Relaxed structures: Nb2VAu

Films of Nb2VAu with (110) faces were cut to different thicknesses. Each has the bulk's composition, and bare surfaces. The in-plane lattice was held at the bulk's, and all atoms relaxed.

Nb2VAu (P4/mmm), relaxed in r2SCAN+SOC:
{"group": "P4/mmm", "cell": {"a": 3.249, "c": 6.317}, "sites": [["Au", "1d", 0.5, 0.5, 0.5], ["Nb", "2g", 0, 0, 0.2268], ["V", "1c", 0.5, 0.5, 0]]}

The (110) surface of Nb2VAu (P4/mmm), 4.6 Å film, relaxed in r2SCAN:
8
Lattice="6.3679 0 0 0 4.5831 0 0 0 15.2754" pbc="T T F"
Au 3.184 0 6.459
Nb 1.397 2.292 6.616
Nb 4.971 2.292 6.616
V 0 0 6.661
V 0 2.292 8.614
Nb 1.397 0 8.659
Nb 4.971 0 8.659
Au 3.184 2.292 8.817

The (110) surface of Nb2VAu (P4/mmm), 4.6 Å film, relaxed in PBEsol:
8
Lattice="6.3072 0 0 0 4.5507 0 0 0 15.2754" pbc="T T F"
Au 3.154 0 6.474
Nb 1.394 2.275 6.612
Nb 4.913 2.275 6.612
V 0 0 6.666
V 0 2.275 8.609
Nb 1.394 0 8.663
Nb 4.913 0 8.663
Au 3.154 2.275 8.801

The (110) surface of Nb2VAu (P4/mmm), 4.6 Å film, relaxed in r2SCAN+SOC:
8
Lattice="6.3173 0 0 0 4.5947 0 0 0 15.2754" pbc="T T F"
Au 3.159 0 6.462
Nb 1.398 2.297 6.606
Nb 4.919 2.297 6.606
V 0 0 6.669
V 0 2.297 8.606
Nb 1.398 0 8.67
Nb 4.919 0 8.67
Au 3.159 2.297 8.814

The (110) surface of Nb2VAu (P4/mmm), 6.8 Å film, relaxed in r2SCAN:
12
Lattice="6.3679 0 0 0 4.5831 0 0 0 17.5508" pbc="T T F"
Au 3.184 0 6.514
Nb 1.353 2.292 6.531
Nb 5.015 2.292 6.531
V 0 0 6.688
Nb 1.467 0 8.775
Nb 4.901 0 8.775
V 0 2.292 8.775
Au 3.184 2.292 8.775
V 0 0 10.863
Au 3.184 0 11.036
Nb 1.353 2.292 11.019
Nb 5.015 2.292 11.019

The (110) surface of Nb2VAu (P4/mmm), 6.8 Å film, relaxed in PBEsol:
12
Lattice="6.3072 0 0 0 4.5507 0 0 0 17.5508" pbc="T T F"
Au 3.154 0 6.53
Nb 1.351 2.275 6.543
Nb 4.956 2.275 6.543
V 0 0 6.69
Nb 1.455 0 8.775
Nb 4.852 0 8.775
V 0 2.275 8.775
Au 3.154 2.275 8.775
V 0 0 10.86
Au 3.154 0 11.02
Nb 1.351 2.275 11.008
Nb 4.956 2.275 11.008

The (110) surface of Nb2VAu (P4/mmm), 6.8 Å film, relaxed in r2SCAN+SOC:
12
Lattice="6.3173 0 0 0 4.5947 0 0 0 17.5508" pbc="T T F"
Au 3.159 0 6.509
Nb 1.355 2.297 6.526
Nb 4.962 2.297 6.526
V 0 0 6.686
Nb 1.466 0 8.775
Nb 4.852 0 8.775
V 0 2.297 8.775
Au 3.159 2.297 8.775
V 0 0 10.865
Au 3.159 0 11.042
Nb 1.355 2.297 11.025
Nb 4.962 2.297 11.025

The (110) surface of Nb2VAu (P4/mmm), 9.1 Å film, relaxed in r2SCAN:
16
Lattice="6.3679 0 0 0 4.5831 0 0 0 19.8261" pbc="T T F"
Au 3.184 0 6.452
Nb 1.354 2.292 6.571
Nb 5.014 2.292 6.571
V 0 0 6.652
Nb 1.455 0 8.699
Nb 4.913 0 8.699
V 0 2.292 8.789
Au 3.184 2.292 8.868
V 0 0 11.037
Au 3.184 0 10.958
Nb 1.455 2.292 11.127
Nb 4.913 2.292 11.127
V 0 2.292 13.174
Nb 1.354 0 13.255
Nb 5.014 0 13.255
Au 3.184 2.292 13.374

The (110) surface of Nb2VAu (P4/mmm), 9.1 Å film, relaxed in PBEsol:
16
Lattice="6.3072 0 0 0 4.5507 0 0 0 19.8261" pbc="T T F"
Au 3.154 0 6.48
Nb 1.357 2.275 6.586
Nb 4.95 2.275 6.586
V 0 0 6.663
Nb 1.444 0 8.715
Nb 4.864 0 8.715
V 0 2.275 8.794
Au 3.154 2.275 8.865
V 0 0 11.032
Au 3.154 0 10.961
Nb 1.444 2.275 11.111
Nb 4.864 2.275 11.111
Nb 1.357 0 13.24
Nb 4.95 0 13.24
V 0 2.275 13.163
Au 3.154 2.275 13.347

The (110) surface of Nb2VAu (P4/mmm), 9.1 Å film, relaxed in r2SCAN+SOC:
16
Lattice="6.3173 0 0 0 4.5947 0 0 0 19.8261" pbc="T T F"
Au 3.159 0 6.442
V 0 0 6.645
Nb 1.363 2.297 6.559
Nb 4.955 2.297 6.559
Nb 1.454 0 8.694
Nb 4.863 0 8.694
V 0 2.297 8.782
Au 3.159 2.297 8.872
V 0 0 11.044
Au 3.159 0 10.954
Nb 1.454 2.297 11.132
Nb 4.863 2.297 11.132
V 0 2.297 13.181
Nb 1.363 0 13.267
Nb 4.955 0 13.267
Au 3.159 2.297 13.384

The (110) surface of Nb2VAu (P4/mmm), 11.4 Å film, relaxed in r2SCAN:
20
Lattice="6.3679 0 0 0 4.5831 0 0 0 22.1015" pbc="T T F"
Au 3.184 0 6.484
Nb 1.357 2.292 6.537
Nb 5.011 2.292 6.537
V 0 0 6.657
Nb 1.46 0 8.729
Nb 4.908 0 8.729
V 0 2.292 8.749
Au 3.184 2.292 8.784
V 0 0 11.051
Au 3.184 0 11.051
Nb 1.432 2.292 11.051
Nb 4.936 2.292 11.051
Au 3.184 2.292 13.317
Nb 1.46 0 13.372
Nb 4.908 0 13.372
V 0 2.292 13.352
V 0 0 15.444
Au 3.184 0 15.618
Nb 1.357 2.292 15.564
Nb 5.011 2.292 15.564

The (110) surface of Nb2VAu (P4/mmm), 11.4 Å film, relaxed in PBEsol:
20
Lattice="6.3072 0 0 0 4.5507 0 0 0 22.1015" pbc="T T F"
Au 3.154 0 6.519
Nb 1.355 2.275 6.561
Nb 4.952 2.275 6.561
V 0 0 6.679
Nb 1.449 0 8.753
Nb 4.858 0 8.753
V 0 2.275 8.762
Au 3.154 2.275 8.788
V 0 0 11.051
Au 3.154 0 11.051
Nb 1.425 2.275 11.051
Nb 4.882 2.275 11.051
Nb 1.449 0 13.348
Nb 4.858 0 13.348
V 0 2.275 13.339
Au 3.154 2.275 13.313
V 0 0 15.423
Nb 1.355 2.275 15.541
Nb 4.952 2.275 15.541
Au 3.154 0 15.582

The (110) surface of Nb2VAu (P4/mmm), 11.4 Å film, relaxed in r2SCAN+SOC:
20
Lattice="6.3173 0 0 0 4.5947 0 0 0 22.1015" pbc="T T F"
Au 3.159 0 6.475
Nb 1.359 2.297 6.521
Nb 4.958 2.297 6.521
V 0 0 6.651
Nb 1.458 0 8.728
Nb 4.859 0 8.728
V 0 2.297 8.741
Au 3.159 2.297 8.773
V 0 0 11.051
Au 3.159 0 11.051
Nb 1.433 2.297 11.051
Nb 4.884 2.297 11.051
Au 3.159 2.297 13.328
Nb 1.458 0 13.373
Nb 4.859 0 13.373
V 0 2.297 13.36
V 0 0 15.451
Au 3.159 0 15.626
Nb 1.359 2.297 15.58
Nb 4.958 2.297 15.58
